Relaxed structures: Ta3Ti2C3Si2

In Ta3Ti2C3Si2, every Ti atom was replaced by Al, Zr or W. Each began in the structure of Ta3Ti2C3Si2, and the atoms and the lattice relaxed within its symmetry.

Ta3Zr2C3Si2 (R3m), held on the lattice of Ta3Ti2C3Si2, relaxed in PBEsol (VASP):
{"group": "R3m", "cell": {"a": 3.081, "c": 47.033}, "sites": [["C", "3a", 0, 0, 0.0926], ["C", "3a", 0, 0, 0.705], ["C", "3a", 0, 0, 0.8986], ["Si", "3a", 0, 0, 0.3053], ["Si", "3a", 0, 0, 0.4983], ["Ta", "3a", 0, 0, 0.0137], ["Ta", "3a", 0, 0, 0.2071], ["Ta", "3a", 0, 0, 0.3992], ["Zr", "3a", 0, 0, 0.5934], ["Zr", "3a", 0, 0, 0.7867]]}
